Relaxed structures: FeCo5Pd2

Films of FeCo5Pd2 with (11-20) faces were cut to different thicknesses. Each has the bulk's composition, and bare surfaces. The in-plane lattice was held at the bulk's, and all atoms relaxed.

FeCo5Pd2 (P3m1), spin-polarized, relaxed in PBEsol:
{"group": "P3m1", "cell": {"a": 2.565, "c": 16.466}, "sites": [["Co", "1a", 0, 0, 0.6966], ["Co", "1a", 0, 0, 0.9324], ["Co", "1c", "2/3", "1/3", 0.0493], ["Co", "1c", "2/3", "1/3", 0.5812], ["Co", "1c", "2/3", "1/3", 0.8154], ["Fe", "1a", 0, 0, 0.1718], ["Pd", "1a", 0, 0, 0.4506], ["Pd", "1c", "2/3", "1/3", 0.3028]]}

FeCo5Pd2 (P3m1), spin-polarized, relaxed in r2SCAN:
{"group": "P3m1", "cell": {"a": 2.589, "c": 16.661}, "sites": [["Co", "1a", 0, 0, 0.6963], ["Co", "1a", 0, 0, 0.9323], ["Co", "1c", "2/3", "1/3", 0.0472], ["Co", "1c", "2/3", "1/3", 0.5811], ["Co", "1c", "2/3", "1/3", 0.8144], ["Fe", "1a", 0, 0, 0.1728], ["Pd", "1a", 0, 0, 0.452], ["Pd", "1c", "2/3", "1/3", 0.3039]]}

The (11-20) surface of FeCo5Pd2 (P3m1), 3.8 Å film, spin-polarized, relaxed in PBEsol:
24
Lattice="16.4664 0 0 0 4.4425 0 0 0 15.5649" pbc="T T F"
Pd 9.077 2.203 6.401
Pd 11.494 3.7 6.372
Fe 13.594 2.276 6.583
Co 1.065 2.338 6.652
Co 5.044 2.324 6.65
Co 3.041 3.608 6.651
Co 6.991 3.575 6.686
Co 15.563 3.684 6.653
Co 4.989 0.047 7.782
Co 1.077 0.062 7.782
Co 6.991 1.361 7.782
Co 3.051 1.457 7.782
Pd 11.46 1.483 7.782
Co 15.569 1.54 7.782
Pd 9.186 4.428 7.782
Fe 13.538 4.404 7.782
Co 1.065 2.338 8.913
Co 5.044 2.324 8.915
Co 3.041 3.608 8.914
Co 6.991 3.575 8.879
Co 15.563 3.684 8.912
Fe 13.594 2.276 8.982
Pd 9.077 2.203 9.164
Pd 11.494 3.7 9.193

The (11-20) surface of FeCo5Pd2 (P3m1), 3.8 Å film, spin-polarized, relaxed in r2SCAN:
24
Lattice="16.6623 0 0 0 4.4831 0 0 0 15.5649" pbc="T T F"
Pd 11.624 3.737 6.338
Pd 9.194 2.192 6.377
Co 5.11 2.248 6.647
Fe 13.703 2.282 6.57
Co 1.109 2.368 6.646
Co 7.094 3.598 6.647
Co 3.079 3.701 6.653
Co 15.738 3.795 6.663
Co 1.102 0.075 7.782
Co 7.109 1.354 7.782
Co 3.079 1.519 7.782
Pd 11.576 1.503 7.782
Co 15.713 1.651 7.782
Co 5.127 4.432 7.782
Pd 9.284 4.437 7.782
Fe 13.654 4.433 7.782
Co 5.11 2.248 8.918
Co 1.109 2.368 8.919
Co 7.094 3.598 8.918
Co 3.079 3.701 8.912
Co 15.738 3.795 8.902
Fe 13.703 2.282 8.995
Pd 9.194 2.192 9.188
Pd 11.624 3.737 9.226

The (11-20) surface of FeCo5Pd2 (P3m1), 5.1 Å film, spin-polarized, relaxed in PBEsol:
32
Lattice="16.4664 0 0 0 4.4425 0 0 0 16.8474" pbc="T T F"
Pd 9.067 2.169 6.296
Pd 11.505 3.757 6.274
Fe 13.586 2.3 6.634
Co 1.049 2.339 6.797
Co 5.053 2.325 6.788
Co 3.063 3.596 6.801
Co 7.015 3.567 6.765
Co 15.548 3.661 6.79
Co 1.072 0.088 7.739
Co 5.075 0.073 7.749
Co 3.057 1.407 7.735
Co 7.063 1.394 7.743
Co 15.517 1.438 7.741
Pd 11.406 1.548 7.68
Pd 9.186 4.381 7.699
Fe 13.469 0.017 7.763
Pd 9.186 2.16 9.149
Fe 13.469 2.239 9.084
Co 1.072 2.31 9.108
Co 5.075 2.294 9.099
Co 3.057 3.628 9.112
Co 7.063 3.615 9.104
Co 15.517 3.66 9.106
Pd 11.406 3.769 9.168
Co 3.063 1.375 10.047
Co 1.049 0.118 10.05
Co 5.053 0.104 10.06
Co 7.015 1.345 10.083
Co 15.548 1.44 10.057
Fe 13.586 0.078 10.213
Pd 11.505 1.535 10.573
Pd 9.067 4.39 10.551

The (11-20) surface of FeCo5Pd2 (P3m1), 5.1 Å film, spin-polarized, relaxed in r2SCAN:
32
Lattice="16.6623 0 0 0 4.4831 0 0 0 16.8474" pbc="T T F"
Pd 11.652 3.772 6.244
Pd 9.177 2.209 6.275
Fe 13.723 2.281 6.554
Co 7.102 3.614 6.718
Co 5.121 2.306 6.75
Co 1.072 2.351 6.763
Co 3.107 3.669 6.776
Co 15.721 3.718 6.783
Co 1.086 0.081 7.741
Co 7.158 1.425 7.723
Co 3.097 1.458 7.723
Pd 11.543 1.549 7.665
Co 15.689 1.507 7.712
Pd 9.28 4.439 7.701
Co 5.163 0.022 7.751
Fe 13.608 4.453 7.769
Pd 9.28 2.197 9.147
Fe 13.608 2.211 9.078
Co 1.086 2.322 9.106
Co 5.163 2.264 9.096
Co 3.097 3.7 9.124
Co 7.158 3.666 9.124
Co 15.689 3.749 9.135
Pd 11.543 3.79 9.182
Co 1.072 0.11 10.084
Co 5.121 0.064 10.097
Co 3.107 1.428 10.072
Co 7.102 1.372 10.13
Co 15.721 1.476 10.064
Fe 13.723 0.039 10.293
Pd 11.652 1.53 10.603
Pd 9.177 4.45 10.572

The (11-20) surface of FeCo5Pd2 (P3m1), 6.4 Å film, spin-polarized, relaxed in PBEsol:
40
Lattice="16.4664 0 0 0 4.4425 0 0 0 18.1299" pbc="T T F"
Pd 9.016 2.193 6.295
Pd 11.541 3.727 6.263
Fe 13.652 2.284 6.601
Co 1.074 2.303 6.744
Co 5.027 2.289 6.738
Co 6.952 3.614 6.737
Co 15.593 3.678 6.737
Co 3.052 3.632 6.751
Pd 11.442 1.515 7.611
Pd 9.154 4.412 7.631
Co 5.039 0.029 7.82
Co 1.08 0.052 7.82
Co 3.046 1.449 7.817
Co 6.999 1.41 7.798
Co 15.56 1.494 7.811
Fe 13.533 4.418 7.77
Co 5.071 2.224 9.065
Pd 9.137 2.182 9.065
Fe 13.488 2.202 9.065
Co 1.081 2.258 9.065
Co 3.033 3.689 9.065
Co 7.02 3.686 9.065
Pd 11.42 3.742 9.065
Co 15.555 3.716 9.065
Co 5.039 0.029 10.31
Co 1.08 0.052 10.31
Co 3.046 1.449 10.313
Co 6.999 1.41 10.332
Co 15.56 1.494 10.318
Fe 13.533 4.418 10.36
Pd 11.442 1.515 10.519
Pd 9.154 4.412 10.499
Co 1.074 2.303 11.386
Co 5.027 2.289 11.392
Co 3.052 3.632 11.379
Co 6.952 3.614 11.393
Co 15.593 3.678 11.393
Fe 13.652 2.284 11.529
Pd 9.016 2.193 11.835
Pd 11.541 3.727 11.867

The (11-20) surface of FeCo5Pd2 (P3m1), 6.4 Å film, spin-polarized, relaxed in r2SCAN:
40
Lattice="16.6623 0 0 0 4.4831 0 0 0 18.1299" pbc="T T F"
Pd 11.686 3.759 6.217
Pd 9.123 2.202 6.268
Fe 13.788 2.299 6.558
Co 5.073 2.262 6.747
Co 7.058 3.629 6.711
Co 15.789 3.756 6.741
Co 1.092 2.304 6.762
Co 3.1 3.71 6.755
Pd 11.575 1.528 7.581
Pd 9.26 4.441 7.615
Co 1.102 0.072 7.825
Co 7.104 1.407 7.788
Co 3.081 1.485 7.817
Co 15.712 1.558 7.777
Fe 13.664 4.437 7.759
Co 5.134 4.474 7.812
Co 5.166 2.241 9.065
Pd 9.251 2.187 9.065
Fe 13.622 2.197 9.065
Co 1.077 2.33 9.065
Co 3.082 3.712 9.065
Co 7.135 3.692 9.065
Pd 11.541 3.777 9.065
Co 15.696 3.802 9.065
Co 1.102 0.072 10.305
Co 7.104 1.407 10.342
Co 3.081 1.485 10.313
Co 5.134 4.474 10.318
Co 15.712 1.558 10.352
Fe 13.664 4.437 10.371
Pd 11.575 1.528 10.549
Pd 9.26 4.441 10.514
Co 1.092 2.304 11.368
Co 5.073 2.262 11.383
Co 7.058 3.629 11.419
Co 3.1 3.71 11.375
Co 15.789 3.756 11.389
Fe 13.788 2.299 11.572
Pd 9.123 2.202 11.862
Pd 11.686 3.759 11.912
